Relaxed structures: IrCo2Al

Films of IrCo2Al with (010) faces were cut to different thicknesses. Each has the bulk's composition, and bare surfaces. Indices refer to the conventional cell of the ordered crystal (Immm). The in-plane lattice was held at the bulk's, and all atoms relaxed.

The (010) surface of IrCo2Al (Immm), 4.1 Å film, spin-polarized, relaxed in PBEsol (GPAW):
8
Lattice="8.3588 0 0 0 2.8319 0 0 0 15.0485" pbc="T T F"
Al 0 0 6.181
Co 2.093 1.416 6.603
Co 6.265 1.416 6.603
Ir 4.179 0 6.791
Ir 0 1.416 8.257
Co 2.086 0 8.446
Co 6.273 0 8.446
Al 4.179 1.416 8.867

The (010) surface of IrCo2Al (Immm), 6.1 Å film, spin-polarized, relaxed in PBEsol (GPAW):
12
Lattice="8.3588 0 0 0 2.8319 0 0 0 17.0971" pbc="T T F"
Al 0 0 6.382
Ir 4.179 0 6.57
Co 2.06 1.416 6.633
Co 6.299 1.416 6.633
Co 2.126 0 8.549
Co 6.233 0 8.549
Ir 0 1.416 8.549
Al 4.179 1.416 8.549
Ir 4.179 0 10.527
Co 2.06 1.416 10.464
Co 6.299 1.416 10.464
Al 0 0 10.715

The (010) surface of IrCo2Al (Immm), 8.2 Å film, spin-polarized, relaxed in PBEsol (GPAW):
16
Lattice="8.3588 0 0 0 2.8319 0 0 0 19.1456" pbc="T T F"
Al 0 0 6.098
Co 2.077 1.416 6.616
Co 6.282 1.416 6.616
Ir 4.179 0 6.774
Ir 0 1.416 8.237
Co 2.121 0 8.549
Co 6.238 0 8.549
Al 4.179 1.416 8.811
Al 0 0 10.335
Co 2.059 1.416 10.597
Co 6.3 1.416 10.597
Ir 4.179 0 10.909
Ir 0 1.416 12.371
Co 2.102 0 12.53
Co 6.257 0 12.53
Al 4.179 1.416 13.047
